Hexagonal SrRh3Sn2 from first principles

SrRh3Sn2 was modelled from CaRh3Sn2 (P6mm) by replacing Ca by Sr.

Method
The DFT code relaxed the cell in r2SCAN, with the DFT code's soft PAW datasets, plane waves to 500 eV, Gaussian smearing of 0.1 eV. A copy was also relaxed with the hybrid HSE06.

Computing times, on virtual CPUs of a shared AMD EPYC server
Method | k-points | One run
r2SCAN | 7×7×9 | 50 s on 1 CPU
r2SCAN (second run) | 7×7×9 | 42 s on 1 CPU
HSE06 | 6×6×7 | 47 s on 4 CPUs
PBEsol+DMFT (w2dynamics) | 10×8×8 | not given
One run is the wall time to compute the 6-atom cell from scratch, at fixed geometry with those k-points, plus any analysis of its bands, orbitals and charges, which differs between methods. DMFT's k-points and times are for primitive cells, which can have fewer atoms, and one run covers its bands and all the iterations of its loop.

The plasma energy is the unscreened one, from the bands' slopes on the Fermi surface, which was sampled on a fine grid of its own, and not on the k-mesh. It is not the plasmon's energy, which is shifted by transitions between bands. Among metals that have been measured, Drude fits to optical data mostly come within 10% of such values for simple and noble metals. They are up to about 40% lower for transition metals and their compounds, and lower still for strongly correlated ones. The mean over directions is a root mean square, and can be far from the value in any one direction: here the values in the basal plane and along c differ by a factor of up to 2.5. The product ρλ of resistivity and mean free path follows from the Fermi surface alone, which was sampled on a fine grid of its own, and not on the k-mesh. It assumes one mean free path λ for all electrons, and gives neither ρ nor λ by itself. The smaller it is, the less resistivity a thin film's or wire's surfaces add. As a guide to real films it is rough: among metals that have been measured, fits to resistivity against thickness match it for some, and are larger for most, at times tenfold. The mean over directions is a harmonic one, and can be far from the value in any one direction: here the values in the basal plane and along c differ by a factor of up to 4.0. HSE06 tends to make a metal's bands too wide and its moments too large, so a GGA is often nearer to measurement.

Structure
Hexagonal, P6mm (No. 183), with a = 5.931 Å, c = 4.022 Å
Sr 1a (0, 0, 0.861)
Rh 3c (0, 1/2, 0.227)
Sn 2b (1/3, 2/3, 0.724)

Properties
Method | Formation energy (eV/atom) | Volume per atom (Å³) | Drude plasma energy (mean over directions), in eV | Resistivity times mean free path, ρλ (mean over directions), in 10⁻¹⁶ Ω m²
r2SCAN | −0.604 | 20.42 | 4.32 | 18.2
HSE06 | −0.749 | 20.25 | n/a | n/a

It has no band gap in r2SCAN. It has none in HSE06 either. Dynamical mean-field theory (PBEsol+DMFT in w2dynamics; U = 4.5 eV and J = 0.67 eV on Rh d) describes the paramagnet at 600 K. Such results depend on U and J. The paramagnet is a Fermi liquid. It has a mass enhancement of 1.1 and no large unscreened d moment.

Stability
At 0 K, PBEsol in a DFT program finds an imaginary vibration in a supercell of 324 atoms, which may only come from too few k-points.